Relaxed structures: Y2Al

Films of Y2Al with (010) faces were cut to different thicknesses. Each has the bulk's composition, and bare surfaces. The in-plane lattice was held at the bulk's, and all atoms relaxed.

Y2Al (Pnma), relaxed in r2SCAN (VASP):
{"group": "Pnma", "cell": {"a": 6.624, "b": 5.108, "c": 9.481}, "sites": [["Al", "4c", 0.2114, 0.25, 0.1044], ["Y", "4c", 0.0267, 0.25, 0.7923], ["Y", "4c", 0.1882, 0.25, 0.4273]]}

Y2Al (Pnma), relaxed in BEEF-vdW (VASP):
{"group": "Pnma", "cell": {"a": 6.576, "b": 5.101, "c": 9.466}, "sites": [["Al", "4c", 0.2088, 0.25, 0.1036], ["Y", "4c", 0.0277, 0.25, 0.7915], ["Y", "4c", 0.1863, 0.25, 0.4273]]}

The (010) surface of Y2Al (Pnma), 5.1 Å film, relaxed in r2SCAN (VASP):
12
Lattice="9.4812 0 0 0 6.624 0 0 0 15.5307" pbc="T T F"
Y 8.404 1.656 6.173
Y 5.818 4.968 6.173
Y 2.369 0 6.753
Al 5.303 1.656 6.774
Y 2.372 3.312 6.753
Al 8.918 4.968 6.774
Y 7.112 0 8.778
Al 0.563 1.656 8.757
Y 7.11 3.312 8.778
Al 4.178 4.968 8.757
Y 3.664 1.656 9.358
Y 1.077 4.968 9.358

The (010) surface of Y2Al (Pnma), 5.1 Å film, relaxed in PBEsol (VASP):
12
Lattice="9.3701 0 0 0 6.4904 0 0 0 15.5307" pbc="T T F"
Y 8.309 1.623 6.202
Y 5.747 4.868 6.202
Y 2.34 0 6.769
Al 5.234 1.622 6.773
Y 2.345 3.246 6.769
Al 8.821 4.867 6.773
Y 7.03 0 8.762
Al 0.549 1.623 8.758
Y 7.025 3.245 8.762
Al 4.136 4.869 8.758
Y 3.623 1.622 9.329
Y 1.062 4.867 9.329

The (010) surface of Y2Al (Pnma), 5.1 Å film, relaxed in BEEF-vdW (VASP):
12
Lattice="9.4682 0 0 0 6.5764 0 0 0 15.5307" pbc="T T F"
Y 8.392 1.645 6.177
Y 5.811 4.933 6.177
Y 2.366 0 6.754
Al 5.29 1.644 6.767
Y 2.368 3.288 6.754
Al 8.913 4.932 6.767
Y 7.102 0 8.776
Al 0.555 1.644 8.764
Y 7.1 3.288 8.776
Al 4.179 4.933 8.764
Y 3.658 1.644 9.354
Y 1.076 4.932 9.354

The (010) surface of Y2Al (Pnma), 7.6 Å film, relaxed in r2SCAN (VASP):
18
Lattice="9.4812 0 0 0 6.624 0 0 0 18.0613" pbc="T T F"
Y 8.633 1.907 6.334
Y 5.588 5.219 6.334
Y 2.644 3.271 6.527
Y 2.096 6.583 6.527
Al 5.532 1.834 6.566
Al 8.69 5.146 6.566
Y 7.285 0.08 9.031
Y 3.889 1.433 9.031
Al 0.797 1.53 9.031
Y 6.937 3.392 9.031
Y 0.852 4.745 9.031
Al 3.944 4.842 9.031
Al 5.532 1.834 11.495
Y 2.644 3.271 11.534
Al 8.69 5.146 11.495
Y 2.096 6.583 11.534
Y 8.633 1.907 11.727
Y 5.588 5.219 11.727

The (010) surface of Y2Al (Pnma), 7.6 Å film, relaxed in PBEsol (VASP):
18
Lattice="9.3701 0 0 0 6.4904 0 0 0 18.0613" pbc="T T F"
Y 8.572 1.902 6.406
Y 5.483 5.147 6.406
Al 5.501 1.841 6.602
Y 2.638 3.174 6.593
Al 8.554 5.086 6.602
Y 2.047 6.419 6.593
Y 7.215 0.101 9.031
Y 3.859 1.345 9.031
Al 0.813 1.444 9.031
Y 6.84 3.346 9.031
Y 0.827 4.59 9.031
Al 3.872 4.69 9.031
Al 5.501 1.841 11.459
Y 2.638 3.174 11.468
Al 8.554 5.086 11.459
Y 2.047 6.419 11.468
Y 8.572 1.902 11.655
Y 5.483 5.147 11.655

The (010) surface of Y2Al (Pnma), 7.6 Å film, relaxed in BEEF-vdW (VASP):
18
Lattice="9.4682 0 0 0 6.5764 0 0 0 18.0613" pbc="T T F"
Y 8.657 1.944 6.371
Y 5.545 5.233 6.371
Y 2.687 3.213 6.542
Y 2.047 6.501 6.542
Al 5.562 1.866 6.571
Al 8.641 5.154 6.571
Y 7.312 0.106 9.031
Y 3.904 1.341 9.031
Al 0.822 1.45 9.031
Y 6.89 3.394 9.031
Y 0.831 4.629 9.031
Al 3.912 4.739 9.031
Al 5.562 1.866 11.49
Y 2.687 3.213 11.519
Al 8.641 5.154 11.49
Y 2.047 6.501 11.519
Y 8.657 1.944 11.69
Y 5.545 5.233 11.69

The (010) surface of Y2Al (Pnma), 10.1 Å film, relaxed in r2SCAN (VASP):
24
Lattice="9.4812 0 0 0 6.624 0 0 0 20.592" pbc="T T F"
Y 8.649 1.814 6.288
Y 5.573 5.126 6.288
Y 2.54 3.235 6.505
Y 2.201 6.547 6.505
Al 5.448 1.706 6.571
Al 8.774 5.018 6.571
Y 7.31 0.016 8.841
Y 6.912 3.328 8.841
Al 0.868 1.541 8.915
Al 3.872 4.853 8.915
Y 3.923 1.477 9.146
Y 0.817 4.789 9.146
Y 8.664 1.835 11.446
Y 5.558 5.147 11.446
Al 5.609 1.771 11.677
Al 8.613 5.083 11.677
Y 2.569 3.296 11.751
Y 2.172 6.608 11.751
Al 0.708 1.606 14.021
Al 4.033 4.918 14.021
Y 7.28 0.077 14.087
Y 6.942 3.389 14.087
Y 3.908 1.498 14.304
Y 0.832 4.81 14.304

The (010) surface of Y2Al (Pnma), 10.1 Å film, relaxed in PBEsol (VASP):
24
Lattice="9.3701 0 0 0 6.4904 0 0 0 20.592" pbc="T T F"
Y 8.56 1.817 6.4
Y 5.495 5.063 6.4
Al 5.413 1.705 6.612
Y 2.556 3.129 6.614
Al 8.643 4.95 6.612
Y 2.129 6.374 6.614
Y 7.286 0.029 8.902
Y 6.769 3.274 8.902
Al 0.883 1.447 8.95
Al 3.802 4.692 8.95
Y 3.892 1.369 9.158
Y 0.793 4.615 9.158
Y 8.577 1.876 11.434
Y 5.478 5.121 11.434
Al 5.568 1.799 11.642
Al 8.487 5.044 11.642
Y 2.601 3.217 11.69
Y 2.084 6.462 11.69
Y 7.241 0.116 13.978
Al 0.727 1.54 13.98
Y 6.814 3.361 13.978
Al 3.958 4.786 13.98
Y 3.875 1.428 14.192
Y 0.81 4.673 14.192

The (010) surface of Y2Al (Pnma), 10.1 Å film, relaxed in BEEF-vdW (VASP):
24
Lattice="9.4682 0 0 0 6.5764 0 0 0 20.592" pbc="T T F"
Y 8.655 1.867 6.355
Y 5.547 5.156 6.355
Y 2.599 3.173 6.546
Y 2.135 6.461 6.546
Al 5.479 1.742 6.569
Al 8.723 5.03 6.569
Y 7.368 0.039 8.894
Al 0.896 1.464 8.943
Y 6.835 3.327 8.894
Al 3.838 4.752 8.943
Y 3.939 1.377 9.135
Y 0.795 4.665 9.135
Y 8.673 1.911 11.456
Y 5.529 5.199 11.456
Al 5.63 1.824 11.649
Al 8.573 5.112 11.649
Y 2.633 3.249 11.698
Y 2.101 6.537 11.698
Y 7.333 0.115 14.046
Al 0.745 1.546 14.023
Y 6.869 3.403 14.046
Al 3.989 4.835 14.023
Y 3.921 1.421 14.237
Y 0.813 4.709 14.237
